Computed properties of HfTiGa2Sb2 (Imma)

HfTiGa2Sb2 was derived from TiGaSb (P4/nmm) by replacing 50% of the Ti by Hf in an ordered pattern.

r2SCAN: meta-GGA DFT (our DFT code), gave the structure
HSE06: hybrid DFT (our DFT code), relaxed for itself
PBEsol: plane-wave DFT (our DFT code), relaxed for itself
PET-OMat-S: machine-learned potential, relaxed for itself

Computing times, on virtual CPUs of a shared AMD EPYC server
Method | k-points | One run
r2SCAN (our DFT code) | 6×6×6 | 2.2 min on 1 CPU
r2SCAN (VASP) | 6×6×6 | not given
PBEsol (our DFT code) | 6×6×6 | 70 s on 1 CPU
OFR2 (VASP) | 6×6×6 | not given
r2SCAN+SOC (our DFT code) | 6×6×6 | 1.7 min on 4 CPUs
HSE06 (our DFT code) | 6×6×6 | 82 s on 12 CPUs
PET-OMat-S | n/a | under 1 s on 1 CPU
One run is the wall time to compute the 12-atom cell from scratch, at fixed geometry with those k-points, plus any analysis of its bands, orbitals and charges, which differs between methods.

HSE06 tends to make a metal's bands too wide and its moments too large, so a GGA is often nearer to measurement. The density of states is a broadened average over interpolated bands, and can be 20% or more from the value at the Fermi level itself.

The crystal is orthorhombic (Imma). Its primitive cell in POSCAR format:
HfTiGa2Sb2
1.0
-3.835 3.835 0
-3.825 -3.825 0
3.83 -0.005 8.3153
Hf Ti Ga Sb
2 2 4 4
Direct
0.8815 0.8815 0.263
0.6185 0.1185 0.737
0.3812 0.3812 0.2623
0.1188 0.6188 0.7377
0.0043 0 0
0.4957 0.5 0
0.0043 0.5 0
0.4957 0 0
0.0691 0.0691 0.6382
0.5648 0.5648 0.6295
0.4309 0.9309 0.3618
0.9352 0.4352 0.3705

Property | r2SCAN | HSE06 | PBEsol | PET-OMat-S
Formation energy (eV/atom) | −0.345 | −0.349 | −0.370 | −0.310
Volume per atom (Å³) | 20.33 | 20.28 | 19.73 | 20.64
Bulk modulus (GPa) | n/a | n/a | 99 | 82
Density of states within 0.4 eV of E_F (states/eV per atom) | 0.71 | 0.60 | 0.75 | n/a
Shear modulus (GPa) | n/a | n/a | 49 | 35
Debye temperature from elasticity (K) | n/a | n/a | 294 | 252

It has no band gap in r2SCAN, and the states at the Fermi level are mainly Ti d and Hf d. It has none in HSE06 either.

At 0 K, r2SCAN finds no imaginary vibration at the zone centre. Its r2SCAN energy of mixing from TiGaSb and HfGaSb in the P4/nmm structure is +16 meV/atom.